Crystal record: In3GaSe4 (P1)

This crystal was modelled from InSe (C2/m) by replacing 25% of the In by Ga in an ordered pattern.

The geometry is from PBE+D3(BJ) (GPAW, 550 eV cutoff). Single-point runs followed with G0W0@PBE (VASP). Values from the machine-learned potential PET-MAD-S 1.6+D3(BJ) follow a separate relaxation.

Computing times, on virtual CPUs of a shared server
Method | k-points | One run
PBE+D3(BJ) (GPAW) | 5×4×4 | 4.6 min on 2 CPUs
G0W0@PBE (VASP) | 2×2×2 | not given
PET-MAD-S 1.6+D3(BJ) | n/a | under 1 s on 1 CPU
One run is the wall time to compute the 8-atom cell from scratch, at fixed geometry with those k-points, plus any analysis of its bands, orbitals and charges, which differs between methods.

The G0W0@PBE k-mesh misses a band edge, which was reached by a step of 0.48 eV along the PBE+D3(BJ) bands.

Band gap (eV): PBE+D3(BJ) gives 0.78, G0W0@PBE gives 1.33
Formation energy (eV/atom): PBE+D3(BJ) gives −0.484, PET-MAD-S 1.6+D3(BJ) gives −0.625
Volume per atom (Å³): PBE+D3(BJ) gives 24.96, PET-MAD-S 1.6+D3(BJ) gives 26.36
Bulk modulus (GPa): PET-MAD-S 1.6+D3(BJ) gives 29
Harmonic-mean electron mass (m_e): PBE+D3(BJ) gives 0.181

In PBE+D3(BJ) the gap is indirect; the valence edge is mainly Se p; the conduction edge is mainly In s and Se p.

At 0 K, PET-MAD-S 1.6+D3(BJ) finds no imaginary vibration in a supercell of 64 atoms.

The crystal is triclinic (P1). Its primitive cell in POSCAR format:
In3GaSe4
1.0
-1.6391 4.0524 4.2519
-1.6468 -4.0515 4.2479
5.768 -2.0204 0.0736
Se Ga In
4 1 3
Direct
0.3599 0.004 0.6956
0.8413 0.5173 0.6675
0.6392 0.0051 0.3011
0.1569 0.4859 0.307
0.5354 0.4188 0.2381
0.0478 0.9289 0.228
0.4626 0.5602 0.7936
0.9568 0.0798 0.769